Relaxed structures: LuYAl2O6

In LuYAl2O6, one Lu atom in 4 was replaced by Zr or Hf. All runs used one cell of 40 atoms, in which the atoms and the lattice relaxed.

Zr substituting for Lu in LuYAl2O6 (Imm2), 1 in 4, spin-polarized, relaxed in PBE:
{"group": "Fmm2", "cell": {"a": 10.522, "b": 14.927, "c": 10.504}, "sites": [["Al", "8c", 0, 0.1252, 0.7504], ["Al", "8c", 0, 0.1261, 0.25], ["Al", "16e", 0.2483, 0.1245, 0.9998], ["Lu", "4a", 0, 0, 0.0094], ["Lu", "8b", 0.25, 0.25, 0.261], ["O", "4a", 0, 0, 0.3088], ["O", "4a", 0, 0, 0.7992], ["O", "8b", 0.25, 0.25, 0.051], ["O", "8c", 0, 0.2494, 0.7028], ["O", "8d", 0.2441, 0, 0.9526], ["O", "16e", 0.123, 0.0975, 0.1247], ["O", "16e", 0.1235, 0.0965, 0.6223], ["O", "16e", 0.1256, 0.1526, 0.8734], ["O", "16e", 0.1282, 0.1515, 0.372], ["Y", "8c", 0, 0.2467, 0.4921], ["Y", "8d", 0.2485, 0, 0.7422], ["Zr", "4a", 0, 0, 0.5093]]}

Hf substituting for Lu in LuYAl2O6 (Imm2), 1 in 4, relaxed in PBE:
{"group": "Fmm2", "cell": {"a": 10.524, "b": 14.887, "c": 10.513}, "sites": [["Al", "8c", 0, 0.1251, 0.7508], ["Al", "8c", 0, 0.1263, 0.2507], ["Al", "16e", 0.2494, 0.1247, 0.9994], ["Hf", "4a", 0, 0, 0.5123], ["Lu", "4a", 0, 0, 0.0099], ["Lu", "8b", 0.25, 0.25, 0.2609], ["O", "4a", 0, 0, 0.3126], ["O", "4a", 0, 0, 0.7997], ["O", "8b", 0.25, 0.25, 0.051], ["O", "8c", 0, 0.2489, 0.7031], ["O", "8d", 0.2477, 0, 0.4536], ["O", "16e", 0.1209, 0.0955, 0.62], ["O", "16e", 0.1234, 0.0973, 0.1245], ["O", "16e", 0.1264, 0.1509, 0.8728], ["O", "16e", 0.1277, 0.1525, 0.3721], ["Y", "8c", 0, 0.2482, 0.4922], ["Y", "8d", 0.2485, 0, 0.7429]]}
